Relaxed structures: ZrCl

In ZrCl, every Zr atom was replaced by Y or Hf. Each began in the structure of ZrCl, and the atoms and the lattice relaxed within its symmetry.

HfCl (R-3m), relaxed in PBE+D3(BJ) (VASP):
{"group": "R-3m", "cell": {"a": 3.352, "c": 26.407}, "sites": [["Cl", "6c", 0, 0, 0.3905], ["Hf", "6c", 0, 0, 0.1232]]}

YCl (R-3m), held on the lattice of ZrCl, relaxed in PBE+D3(BJ) (VASP):
{"group": "R-3m", "cell": {"a": 3.402, "c": 26.539}, "sites": [["Cl", "6c", 0, 0, 0.3802], ["Y", "6c", 0, 0, 0.115]]}
